Computed properties of Ag21AlSn2 (Immm)

This crystal was built from Ag7Al (Fm-3m) by replacing 66.7% of the Al by Sn in an ordered pattern.

Method
Structure relaxed by PBEsol in the program VASP. Relaxed separately: the machine-learned potential MACE-MPA-0.

Computing times, on virtual CPUs of a shared Intel Xeon server
Method | k-points | One run
PBEsol (VASP) | 8×8×8 | 5.4 min on 16 CPUs
MACE-MPA-0 | n/a | under 1 s on 1 CPU
One run is the wall time to compute the 24-atom cell from scratch, at fixed geometry with those k-points, plus any analysis of its bands, orbitals and charges, which differs between methods.

The density of states is a broadened average over interpolated bands, and can be 20% or more from the value at the Fermi level itself.

Structure
The crystal is orthorhombic, Immm (No. 71), with a = 5.784 Å, b = 8.150 Å, c = 17.334 Å. Its sites are Sn 4j (1/2, 0, 0.1660); Al 2d (0, 1/2, 0); Ag 4i (0, 0, 0.3330), 2a (0, 0, 0), 4j (0, 1/2, 0.1637), 2b (1/2, 0, 0), 8k (1/4, 1/4, 1/4), 16o (0.246, 0.256, 0.0815), 4i (0, 0, 0.1656), 2c (0, 0, 1/2).

Properties
Property | Method and value
Formation energy (eV/atom) | PBEsol gives −0.034, MACE-MPA-0 gives −0.021
Volume per atom (Å³) | PBEsol gives 17.02, MACE-MPA-0 gives 18.33
Bulk modulus (GPa) | MACE-MPA-0 gives 75
Density of states within 0.4 eV of E_F (states/eV per atom) | PBEsol gives 0.26

It has no band gap in PBEsol, and the states at the Fermi level are mainly Ag d and Ag p.

Stability
At 0 K, MACE-MPA-0 finds no imaginary vibration in a supercell of 48 atoms.